Relaxed structures: Ni3Cd3Te4

In Ni3Cd3Te4, every Te atom was replaced by S or Se. Each began in the structure of Ni3Cd3Te4, and the atoms and the lattice relaxed within its symmetry.

Ni3Cd3Se4 (Pm), held on the lattice of Ni3Cd3Te4, relaxed in PBEsol:
{"group": "Pm", "cell": {"a": 6.383, "b": 3.997, "c": 8.73, "beta": 96.87}, "sites": [["Cd", "1a", 0.0033, 0, 0.079], ["Cd", "1a", 0.641, 0, 0.3811], ["Cd", "1b", 0.3408, 0.5, 0.5887], ["Ni", "1a", 0.9809, 0, 0.6265], ["Ni", "1b", 0.1046, 0.5, 0.8022], ["Ni", "1b", 0.9047, 0.5, 0.4306], ["Se", "1a", 0.2126, 0, 0.3919], ["Se", "1a", 0.2629, 0, 0.8691], ["Se", "1b", 0.7683, 0.5, 0.1673], ["Se", "1b", 0.7809, 0.5, 0.6636]]}
